Crystal record: Sc2CoAlGe (C2/m)

Sc2CoAlGe was derived from Sc2FeSiGe (C2/m) by replacing Fe by Co, then replacing Si by Al.

Structure relaxed by r2SCAN in our DFT code. Relaxed separately: the hybrid HSE06 (our DFT code), PBEsol (GPAW) and the machine-learned potential SevenNet-l3i5.

Computing times, on virtual CPUs of a shared AMD EPYC server
Method | k-points | One run
r2SCAN (our DFT code) | 9×9×4 | 97 s on 1 CPU
PBEsol (GPAW) | 9×9×4 | not given
r2SCAN+rVV10 (our DFT code) | 9×9×4 | 66 s on 1 CPU
HSE06 (our DFT code) | 9×9×4 | 62 s on 8 CPUs
SevenNet-l3i5 | n/a | under 1 s on 1 CPU
PBEsol+DMFT (w2dynamics) | 10×10×10 | not given
One run is the wall time to compute the 10-atom cell from scratch, at fixed geometry with those k-points, plus any analysis of its bands, orbitals and charges, which differs between methods. DMFT's k-points and times are for primitive cells, which can have fewer atoms, and one run covers its bands and all the iterations of its loop.

The properties listed below are for a state with no moment on Co. HSE06 tends to make a metal's bands too wide and its moments too large, so a GGA is often nearer to measurement. The density of states is a broadened average over interpolated bands, and can be 20% or more from the value at the Fermi level itself.

The crystal is monoclinic (C2/m). Its primitive cell in extended XYZ format, in Å:
10
Lattice="4.8734 -1.9957 0.096 4.8734 1.9957 0.096 -4.294 0 8.7994" pbc="T T T"
Al 1.308 0 4.002
Al 4.145 0 4.99
Sc 8.273 0 3.043
Sc -2.82 0 5.949
Sc 1.296 0 1.067
Sc 4.157 0 7.925
Co -0.15 0 6.022
Co 5.603 0 2.969
Ge 4.114 0 1.113
Ge 1.339 0 7.879

Formation energy (eV/atom): r2SCAN gives −0.647, HSE06 gives −0.586, PBEsol gives −0.675, SevenNet-l3i5 gives −0.687
Volume per atom (Å³): r2SCAN gives 17.28, HSE06 gives 17.24, PBEsol gives 16.95, SevenNet-l3i5 gives 17.51
Density of states at E_F (states/eV per atom): r2SCAN gives 0.61, HSE06 gives 0.43, PBEsol gives 0.71

It has no band gap in r2SCAN, and the states at the Fermi level are mainly Sc d and Co d. It has none in HSE06 either. Dynamical mean-field theory (PBEsol+DMFT in w2dynamics; U = 7.3 eV and J = 0.88 eV on Co d) describes the paramagnet at 600 K. Such results depend on U and J. The paramagnet is a Fermi liquid. It has a mass enhancement of 1.1 and no large unscreened d moment.